Relaxed structures: TaNbPd

Biaxial strain was applied to TaNbPd in the (001) plane. Positive strain is tensile. Indices refer to the conventional cell of the ordered crystal (P4/nmm). The atoms and the rest of the lattice relaxed, so that the only stress is the imposed one.

TaNbPd (P4/nmm), -1.5% biaxial strain in the (001) plane, relaxed in r2SCAN (VASP):
{"group": "P4/nmm", "origin": 2, "cell": {"a": 3.241, "c": 9.548}, "sites": [["Nb", "2c", 0.25, 0.25, 0.4158], ["Pd", "2c", 0.25, 0.25, 0.0862], ["Ta", "2c", 0.25, 0.25, 0.7647]]}

TaNbPd (P4/nmm), -1.5% biaxial strain in the (001) plane, relaxed in PBEsol (VASP):
{"group": "P4/nmm", "origin": 2, "cell": {"a": 3.221, "c": 9.44}, "sites": [["Nb", "2c", 0.25, 0.25, 0.4158], ["Pd", "2c", 0.25, 0.25, 0.0851], ["Ta", "2c", 0.25, 0.25, 0.7652]]}

TaNbPd (P4/nmm), -3% biaxial strain in the (001) plane, relaxed in r2SCAN (VASP):
{"group": "P4/nmm", "origin": 2, "cell": {"a": 3.192, "c": 9.73}, "sites": [["Nb", "2c", 0.25, 0.25, 0.416], ["Pd", "2c", 0.25, 0.25, 0.0873], ["Ta", "2c", 0.25, 0.25, 0.7632]]}

TaNbPd (P4/nmm), -3% biaxial strain in the (001) plane, relaxed in PBEsol (VASP):
{"group": "P4/nmm", "origin": 2, "cell": {"a": 3.172, "c": 9.618}, "sites": [["Nb", "2c", 0.25, 0.25, 0.4162], ["Pd", "2c", 0.25, 0.25, 0.0862], ["Ta", "2c", 0.25, 0.25, 0.7635]]}

TaNbPd (P4/nmm), -4.5% biaxial strain in the (001) plane, relaxed in r2SCAN (VASP):
{"group": "P4/nmm", "origin": 2, "cell": {"a": 3.143, "c": 9.949}, "sites": [["Nb", "2c", 0.25, 0.25, 0.4162], ["Pd", "2c", 0.25, 0.25, 0.0882], ["Ta", "2c", 0.25, 0.25, 0.7617]]}

TaNbPd (P4/nmm), -4.5% biaxial strain in the (001) plane, relaxed in PBEsol (VASP):
{"group": "P4/nmm", "origin": 2, "cell": {"a": 3.123, "c": 9.832}, "sites": [["Nb", "2c", 0.25, 0.25, 0.4166], ["Pd", "2c", 0.25, 0.25, 0.0873], ["Ta", "2c", 0.25, 0.25, 0.7618]]}

TaNbPd (P4/nmm), -4.5% biaxial strain in the (001) plane, other dimensions held, relaxed in r2SCAN (VASP):
{"group": "P4/nmm", "origin": 2, "cell": {"a": 3.143, "c": 9.389}, "sites": [["Nb", "2c", 0.25, 0.25, 0.4162], ["Pd", "2c", 0.25, 0.25, 0.0845], ["Ta", "2c", 0.25, 0.25, 0.7639]]}

TaNbPd (P4/nmm), -4.5% biaxial strain in the (001) plane, other dimensions held, relaxed in PBEsol (VASP):
{"group": "P4/nmm", "origin": 2, "cell": {"a": 3.123, "c": 9.281}, "sites": [["Nb", "2c", 0.25, 0.25, 0.4163], ["Pd", "2c", 0.25, 0.25, 0.0837], ["Ta", "2c", 0.25, 0.25, 0.764]]}
